Crystal record: LuTiAl6 (P-6m2)

This crystal was built from ScTiAl6 (P-6m2) by replacing Sc by Lu.

Method
We optimised the atoms and lattice with plane-wave r2SCAN in our DFT code, keeping the symmetry. For comparison we relaxed it with the hybrid HSE06 (our DFT code) and PBEsol (our DFT code).

Computing times, on virtual CPUs of a shared AMD EPYC server
Method | k-points | One run
r2SCAN (our DFT code) | 8×8×8 | 57 s on 1 CPU
PBEsol (our DFT code) | 8×8×8 | 30 s on 1 CPU
r2SCAN+D3(BJ) (our DFT code) | 8×8×8 | 38 s on 1 CPU
MS1 (VASP) | 8×8×8 | not given
HSE06 (our DFT code) | 7×7×7 | 64 s on 4 CPUs
PBEsol+DMFT (w2dynamics) | 8×8×8 | not given
One run is the wall time to compute the 8-atom cell from scratch, at fixed geometry with those k-points, plus any analysis of its bands, orbitals and charges, which differs between methods. DMFT's k-points and times are for primitive cells, which can have fewer atoms, and one run covers its bands and all the iterations of its loop.

The resistivity is only the part that phonons cause in a perfect, ordered crystal, by the Boltzmann equation with harmonic phonons and no thermal expansion. In tests, half of 74 compounds measured 1.1 to 2 times r2SCAN's value, or 1.2 to 2.1 times PBEsol's, in part from their defects. A quarter measured more, carbides often several times as much, and a few about a third less than was computed. The mean over directions is the inverse of the mean conductivity, and is near a polycrystal's value. HSE06 tends to make a metal's bands too wide and its moments too large, so a GGA is often nearer to measurement.

Structure
The crystal is hexagonal (P-6m2). Its primitive cell in extended XYZ format, in Å:
8
Lattice="5.7609 0 0 -2.8805 4.9891 0 0 0 4.6858" pbc="T T T"
Al 1.445 2.492 0
Al 4.316 2.492 0
Al 2.88 0.005 0
Al 4.227 0.886 2.343
Al 1.534 0.886 2.343
Al 2.88 3.218 2.343
Lu 0 0 0
Ti 0 3.326 2.343

Properties
Formation energy (eV/atom): r2SCAN gives −0.356, HSE06 gives −0.342, PBEsol gives −0.334
Volume per atom (Å³): r2SCAN gives 16.83, HSE06 gives 16.98, PBEsol gives 16.71
Resistivity from phonons at 300 K (mean over directions), in μΩ cm: r2SCAN gives 46.6, PBEsol gives 42.5
Bulk modulus (GPa): PBEsol gives 95

It has no band gap in r2SCAN, and the states at the Fermi level are mainly Ti d and Al p. It has none in HSE06 either. Dynamical mean-field theory (PBEsol+DMFT in w2dynamics; U = 3.7 eV and J = 0.57 eV on Ti d; no 4f states) describes the paramagnet at 600 K. Such results depend on U and J. The paramagnet is a Fermi liquid. It has a mass enhancement of 1.1 and no large unscreened d moment.

Stability
At 0 K, r2SCAN finds no imaginary vibration in a supercell of 96 atoms.